Relaxed structures: CdI2

Sheets with different numbers of (0001) layers were taken from layered CdI2, stacked as in the bulk. Each sheet stands free in vacuum, and its atoms and in-plane lattice relaxed.

CdI2 (P-3m1), relaxed in LDA (SIESTA):
{"group": "P-3m1", "cell": {"a": 4.176, "c": 39.675}, "sites": [["Cd", "2c", 0, 0, 0.0831], ["Cd", "2c", 0, 0, 0.4169], ["Cd", "2d", "1/3", "2/3", 0.2499], ["I", "2c", 0, 0, 0.2071], ["I", "2d", "1/3", "2/3", 0.0403], ["I", "2d", "1/3", "2/3", 0.374], ["I", "2d", "1/3", "2/3", 0.5403], ["I", "2d", "1/3", "2/3", 0.7071], ["I", "2d", "1/3", "2/3", 0.874]]}

A sheet of CdI2 (P-3m1), 1 layer, relaxed in rev-vdW-DF2 (Quantum ESPRESSO):
3
Lattice="4.2582 0 0 -2.1291 3.6877 0 0 0 16.4657" pbc="T T F"
I 0 2.458 6.5
Cd 0 0 8.233
I 2.129 1.229 9.966

A sheet of CdI2 (P-3m1), 1 layer, relaxed in LDA (SIESTA):
3
Lattice="4.155 0 0 -2.0775 3.5983 0 0 0 16.4657" pbc="T T F"
I 0 2.399 6.525
Cd 0 0 8.233
I 2.077 1.199 9.941

A sheet of CdI2 (P-3m1), 2 layers, relaxed in rev-vdW-DF2 (Quantum ESPRESSO):
6
Lattice="4.2636 0 0 -2.1318 3.6924 0 0 0 23.3145" pbc="T T F"
I 0 2.462 6.513
Cd 0 0 8.244
I 2.132 1.231 9.972
I 0 0 13.342
Cd 0 2.462 15.069
I 2.132 1.231 16.801

A sheet of CdI2 (P-3m1), 2 layers, relaxed in LDA (SIESTA):
6
Lattice="4.1635 0 0 -2.0817 3.6057 0 0 0 23.3145" pbc="T T F"
I 0 2.404 6.635
Cd 0 0 8.338
I 2.082 1.202 10.046
I 0 0 13.27
Cd 0 2.404 14.974
I 2.082 1.202 16.679

A sheet of CdI2 (P-3m1), 3 layers, relaxed in HSE06+D3 (VASP):
9
Lattice="4.2777 0 0 -2.1389 3.7046 0 0 0 30.1624" pbc="T T F"
I 0 2.47 6.323
Cd 0 0 8.034
I 2.139 1.235 9.739
I 0 0 13.38
Cd 0 2.47 15.083
I 2.139 1.235 16.787
I 0 2.47 20.421
Cd 0 0 22.126
I 2.139 1.235 23.837

A sheet of CdI2 (P-3m1), 3 layers, relaxed in rev-vdW-DF2 (Quantum ESPRESSO):
9
Lattice="4.2613 0 0 -2.1306 3.6904 0 0 0 30.1624" pbc="T T F"
I 0 2.46 6.479
Cd 0 0 8.21
I 2.131 1.23 9.943
I 0 0 13.351
Cd 0 2.46 15.082
I 2.131 1.23 16.813
I 0 2.46 20.22
Cd 0 0 21.951
I 2.131 1.23 23.682

A sheet of CdI2 (P-3m1), 3 layers, relaxed in r2SCAN+D3(BJ) (VASP):
9
Lattice="4.2555 0 0 -2.1278 3.6854 0 0 0 30.1624" pbc="T T F"
I 0 2.457 6.407
Cd 0 0 8.134
I 2.128 1.228 9.858
I 0 0 13.359
Cd 0 2.457 15.082
I 2.128 1.228 16.805
I 0 2.457 20.304
Cd 0 0 22.028
I 2.128 1.228 23.755

A sheet of CdI2 (P-3m1), 3 layers, relaxed in LDA (SIESTA):
9
Lattice="4.1672 0 0 -2.0836 3.6089 0 0 0 30.1624" pbc="T T F"
I 0 2.406 6.749
Cd 0 0 8.45
I 2.084 1.203 10.157
I 0 0 13.377
Cd 0 2.406 15.08
I 2.084 1.203 16.787
I 0 2.406 20.008
Cd 0 0 21.711
I 2.084 1.203 23.413
